Relaxed structures: Ti6BSi2

In Ti6BSi2, every Ti atom was replaced by Ni, Zr or Ta. Each began in the structure of Ti6BSi2, and the atoms and the lattice relaxed within its symmetry.

Ti6BSi2 (P-62m), relaxed in r2SCAN (our DFT code):
{"group": "P-62m", "cell": {"a": 6.774, "c": 3.303}, "sites": [["B", "1b", 0, 0, 0.5], ["Si", "2c", "1/3", "2/3", 0], ["Ti", "3f", 0, 0.2386, 0], ["Ti", "3g", 0, 0.5995, 0.5]]}

Ti6BSi2 (P-62m), relaxed in r2SCAN+rVV10 (our DFT code):
{"group": "P-62m", "cell": {"a": 6.762, "c": 3.295}, "sites": [["B", "1b", 0, 0, 0.5], ["Si", "2c", "1/3", "2/3", 0], ["Ti", "3f", 0, 0.2389, 0], ["Ti", "3g", 0, 0.5995, 0.5]]}

Ti6BSi2 (P-62m), relaxed in OFR2 (VASP):
{"group": "P-62m", "cell": {"a": 6.749, "c": 3.292}, "sites": [["B", "1b", 0, 0, 0.5], ["Si", "2c", "1/3", "2/3", 0], ["Ti", "3f", 0, 0.2391, 0], ["Ti", "3g", 0, 0.5996, 0.5]]}

Ni6BSi2 (P-62m), relaxed in r2SCAN (our DFT code):
{"group": "P-62m", "cell": {"a": 6.082, "c": 2.807}, "sites": [["B", "1b", 0, 0, 0.5], ["Ni", "3f", 0, 0.2451, 0], ["Ni", "3g", 0, 0.6104, 0.5], ["Si", "2c", "1/3", "2/3", 0]]}

Ni6BSi2 (P-62m), relaxed in r2SCAN+rVV10 (our DFT code):
{"group": "P-62m", "cell": {"a": 6.073, "c": 2.794}, "sites": [["B", "1b", 0, 0, 0.5], ["Ni", "3f", 0, 0.2455, 0], ["Ni", "3g", 0, 0.6107, 0.5], ["Si", "2c", "1/3", "2/3", 0]]}

Ni6BSi2 (P-62m), relaxed in OFR2 (VASP):
{"group": "P-62m", "cell": {"a": 6.063, "c": 2.819}, "sites": [["B", "1b", 0, 0, 0.5], ["Ni", "3f", 0, 0.2455, 0], ["Ni", "3g", 0, 0.6109, 0.5], ["Si", "2c", "1/3", "2/3", 0]]}

Zr6BSi2 (P-62m), relaxed in PBEsol (our DFT code):
{"group": "P-62m", "cell": {"a": 7.26, "c": 3.578}, "sites": [["B", "1b", 0, 0, 0.5], ["Si", "2c", "1/3", "2/3", 0], ["Zr", "3f", 0, 0.2412, 0], ["Zr", "3g", 0, 0.5927, 0.5]]}

Zr6BSi2 (P-62m), relaxed in r2SCAN+rVV10 (our DFT code):
{"group": "P-62m", "cell": {"a": 7.322, "c": 3.605}, "sites": [["B", "1b", 0, 0, 0.5], ["Si", "2c", "1/3", "2/3", 0], ["Zr", "3f", 0, 0.2407, 0], ["Zr", "3g", 0, 0.5923, 0.5]]}

Zr6BSi2 (P-62m), relaxed in OFR2 (VASP):
{"group": "P-62m", "cell": {"a": 7.297, "c": 3.595}, "sites": [["B", "1b", 0, 0, 0.5], ["Si", "2c", "1/3", "2/3", 0], ["Zr", "3f", 0, 0.2411, 0], ["Zr", "3g", 0, 0.5922, 0.5]]}

Ta6BSi2 (P-62m), relaxed in r2SCAN (our DFT code):
{"group": "P-62m", "cell": {"a": 6.887, "c": 3.361}, "sites": [["B", "1b", 0, 0, 0.5], ["Si", "2c", "1/3", "2/3", 0], ["Ta", "3f", 0, 0.2446, 0], ["Ta", "3g", 0, 0.6085, 0.5]]}

Ta6BSi2 (P-62m), relaxed in PBEsol (our DFT code):
{"group": "P-62m", "cell": {"a": 6.876, "c": 3.328}, "sites": [["B", "1b", 0, 0, 0.5], ["Si", "2c", "1/3", "2/3", 0], ["Ta", "3f", 0, 0.245, 0], ["Ta", "3g", 0, 0.61, 0.5]]}

Ta6BSi2 (P-62m), relaxed in r2SCAN+rVV10 (our DFT code):
{"group": "P-62m", "cell": {"a": 6.873, "c": 3.352}, "sites": [["B", "1b", 0, 0, 0.5], ["Si", "2c", "1/3", "2/3", 0], ["Ta", "3f", 0, 0.2447, 0], ["Ta", "3g", 0, 0.6078, 0.5]]}

Ta6BSi2 (P-62m), relaxed in OFR2 (VASP):
{"group": "P-62m", "cell": {"a": 6.877, "c": 3.342}, "sites": [["B", "1b", 0, 0, 0.5], ["Si", "2c", "1/3", "2/3", 0], ["Ta", "3f", 0, 0.2452, 0], ["Ta", "3g", 0, 0.6097, 0.5]]}

Zr6BSi2 (P-62m), held on the lattice of Ti6BSi2, relaxed in r2SCAN (our DFT code):
{"group": "P-62m", "cell": {"a": 6.774, "c": 3.303}, "sites": [["B", "1b", 0, 0, 0.5], ["Si", "2c", "1/3", "2/3", 0], ["Zr", "3f", 0, 0.2457, 0], ["Zr", "3g", 0, 0.5932, 0.5]]}

Zr6BSi2 (P-62m), held on the lattice of Ti6BSi2, relaxed in PBEsol (our DFT code):
{"group": "P-62m", "cell": {"a": 6.728, "c": 3.278}, "sites": [["B", "1b", 0, 0, 0.5], ["Si", "2c", "1/3", "2/3", 0], ["Zr", "3f", 0, 0.2463, 0], ["Zr", "3g", 0, 0.5948, 0.5]]}

Zr6BSi2 (P-62m), held on the lattice of Ti6BSi2, relaxed in r2SCAN+rVV10 (our DFT code):
{"group": "P-62m", "cell": {"a": 6.762, "c": 3.295}, "sites": [["B", "1b", 0, 0, 0.5], ["Si", "2c", "1/3", "2/3", 0], ["Zr", "3f", 0, 0.2459, 0], ["Zr", "3g", 0, 0.5935, 0.5]]}

Zr6BSi2 (P-62m), held on the lattice of Ti6BSi2, relaxed in OFR2 (VASP):
{"group": "P-62m", "cell": {"a": 6.749, "c": 3.292}, "sites": [["B", "1b", 0, 0, 0.5], ["Si", "2c", "1/3", "2/3", 0], ["Zr", "3f", 0, 0.2461, 0], ["Zr", "3g", 0, 0.5937, 0.5]]}
